Relaxed structures: PtV2S6

Hydrostatic pressure was applied to PtV2S6. The atoms and the lattice relaxed at each pressure.

PtV2S6 (C2/m), relaxed in rVV10:
{"group": "C2/m", "cell": {"a": 11.845, "b": 3.111, "c": 9.812, "beta": 115.27}, "sites": [["Pt", "2a", 0, 0, 0], ["S", "4i", 0.0127, 0, 0.2475], ["S", "4i", 0.1659, 0.5, 0.544], ["S", "4i", 0.2201, 0, 0.1349], ["V", "4i", 0.1798, 0.5, 0.2941]]}

PtV2S6 (C2/m), at 1.5 GPa, relaxed in r2SCAN+D3(BJ):
{"group": "C2/m", "cell": {"a": 11.451, "b": 3.051, "c": 9.515, "beta": 114.31}, "sites": [["Pt", "2a", 0, 0, 0], ["S", "4i", 0.0107, 0, 0.2494], ["S", "4i", 0.165, 0.5, 0.5452], ["S", "4i", 0.2213, 0, 0.1323], ["V", "4i", 0.1797, 0.5, 0.2937]]}

PtV2S6 (C2/m), at 1.5 GPa, relaxed in rVV10:
{"group": "C2/m", "cell": {"a": 11.6, "b": 3.093, "c": 9.693, "beta": 114.44}, "sites": [["Pt", "2a", 0, 0, 0], ["S", "4i", 0.0108, 0, 0.2491], ["S", "4i", 0.1637, 0.5, 0.5447], ["S", "4i", 0.2226, 0, 0.1334], ["V", "4i", 0.1801, 0.5, 0.2938]]}

PtV2S6 (C2/m), at 3 GPa, relaxed in r2SCAN+D3(BJ):
{"group": "C2/m", "cell": {"a": 11.278, "b": 3.035, "c": 9.432, "beta": 113.74}, "sites": [["Pt", "2a", 0, 0, 0], ["S", "4i", 0.0093, 0, 0.2504], ["S", "4i", 0.1634, 0.5, 0.5455], ["S", "4i", 0.2232, 0, 0.1312], ["V", "4i", 0.1799, 0.5, 0.2935]]}

PtV2S6 (C2/m), at 3 GPa, relaxed in rVV10:
{"group": "C2/m", "cell": {"a": 11.424, "b": 3.077, "c": 9.603, "beta": 113.87}, "sites": [["Pt", "2a", 0, 0, 0], ["S", "4i", 0.0094, 0, 0.2502], ["S", "4i", 0.1621, 0.5, 0.5451], ["S", "4i", 0.2245, 0, 0.1323], ["V", "4i", 0.1803, 0.5, 0.2936]]}

PtV2S6 (C2/m), at 6 GPa, relaxed in r2SCAN+D3(BJ):
{"group": "C2/m", "cell": {"a": 11.032, "b": 3.006, "c": 9.306, "beta": 112.97}, "sites": [["Pt", "2a", 0, 0, 0], ["S", "4i", 0.0072, 0, 0.2521], ["S", "4i", 0.1609, 0.5, 0.5458], ["S", "4i", 0.2261, 0, 0.1296], ["V", "4i", 0.1802, 0.5, 0.2932]]}

PtV2S6 (C2/m), at 6 GPa, relaxed in rVV10:
{"group": "C2/m", "cell": {"a": 11.176, "b": 3.047, "c": 9.469, "beta": 113.12}, "sites": [["Pt", "2a", 0, 0, 0], ["S", "4i", 0.0072, 0, 0.2519], ["S", "4i", 0.1597, 0.5, 0.5454], ["S", "4i", 0.2272, 0, 0.1308], ["V", "4i", 0.1805, 0.5, 0.2933]]}
